Relaxed structures: HfAg

The outermost plane of Hf on both faces of a (001) film of HfAg was replaced by Ti, Zr or Ta. The film has 8 atoms in its cell. They relaxed, at the in-plane lattice that an earlier step gave it.

A (001) film of HfAg, about 13 Å thick, relaxed in PBEsol (our DFT code):
8
Lattice="3.3972 0 0 0 3.3972 0 0 0 24.205" pbc="T T F"
Hf 1.699 0 6.612
Ag 0 1.699 8.088
Ag 1.699 0 9.576
Hf 0 1.699 11.181
Hf 1.699 0 13.024
Ag 0 1.699 14.629
Ag 1.699 0 16.117
Hf 0 1.699 17.593

A (001) film of HfAg, about 13 Å thick, relaxed in r2SCAN (GPAW):
8
Lattice="3.3972 0 0 0 3.3972 0 0 0 24.205" pbc="T T F"
Hf 1.699 0 6.497
Ag 0 1.699 7.997
Ag 1.699 0 9.517
Hf 0 1.699 11.162
Hf 1.699 0 13.043
Ag 0 1.699 14.688
Ag 1.699 0 16.208
Hf 0 1.699 17.708

A (001) film of HfAg, about 13 Å thick, with Ti for the outermost Hf, spin-polarized, relaxed in PBEsol (our DFT code):
8
Lattice="3.3972 0 0 0 3.3972 0 0 0 23.98" pbc="T T F"
Ti 1.699 0 6.618
Ag 0 1.699 7.949
Ag 1.699 0 9.458
Hf 0 1.699 11.069
Hf 1.699 0 12.911
Ag 0 1.699 14.522
Ag 1.699 0 16.031
Ti 0 1.699 17.362

A (001) film of HfAg, about 13 Å thick, with Ti for the outermost Hf, spin-polarized, relaxed in r2SCAN (GPAW) (doubtful):
8
Lattice="3.3972 0 0 0 3.3972 0 0 0 23.98" pbc="T T F"
Ti 1.699 0 6.451
Ag 0 1.699 7.844
Ag 1.699 0 9.396
Hf 0 1.699 11.049
Hf 1.699 0 12.931
Ag 0 1.699 14.584
Ag 1.699 0 16.136
Ti 0 1.699 17.529

A (001) film of HfAg, about 13 Å thick, with Zr for the outermost Hf, relaxed in PBEsol (our DFT code):
8
Lattice="3.3972 0 0 0 3.3972 0 0 0 23.98" pbc="T T F"
Zr 1.699 0 6.457
Ag 0 1.699 8.003
Ag 1.699 0 9.467
Hf 0 1.699 11.071
Hf 1.699 0 12.91
Ag 0 1.699 14.513
Ag 1.699 0 15.977
Zr 0 1.699 17.523

A (001) film of HfAg, about 13 Å thick, with Zr for the outermost Hf, relaxed in OFR2 (VASP):
8
Lattice="3.3972 0 0 0 3.3972 0 0 0 23.98" pbc="T T F"
Zr 1.699 0 6.447
Ag 0 1.699 8.004
Ag 1.699 0 9.468
Hf 0 1.699 11.069
Hf 1.699 0 12.911
Ag 0 1.699 14.512
Ag 1.699 0 15.976
Zr 0 1.699 17.533

A (001) film of HfAg, about 13 Å thick, with Zr for the outermost Hf, relaxed in r2SCAN (GPAW):
8
Lattice="3.3972 0 0 0 3.3972 0 0 0 23.98" pbc="T T F"
Zr 1.699 0 6.33
Ag 0 1.699 7.914
Ag 1.699 0 9.41
Hf 0 1.699 11.053
Hf 1.699 0 12.927
Ag 0 1.699 14.57
Ag 1.699 0 16.066
Zr 0 1.699 17.65

A (001) film of HfAg, about 13 Å thick, with Ta for the outermost Hf, relaxed in PBEsol (our DFT code):
8
Lattice="3.3972 0 0 0 3.3972 0 0 0 23.98" pbc="T T F"
Ta 1.699 0 6.58
Ag 0 1.699 7.983
Ag 1.699 0 9.458
Hf 0 1.699 11.08
Hf 1.699 0 12.9
Ag 0 1.699 14.522
Ag 1.699 0 15.997
Ta 0 1.699 17.4

A (001) film of HfAg, about 13 Å thick, with Ta for the outermost Hf, relaxed in r2SCAN (GPAW):
8
Lattice="3.3972 0 0 0 3.3972 0 0 0 23.98" pbc="T T F"
Ta 1.699 0 6.474
Ag 0 1.699 7.906
Ag 1.699 0 9.404
Hf 0 1.699 11.063
Hf 1.699 0 12.917
Ag 0 1.699 14.576
Ag 1.699 0 16.074
Ta 0 1.699 17.506
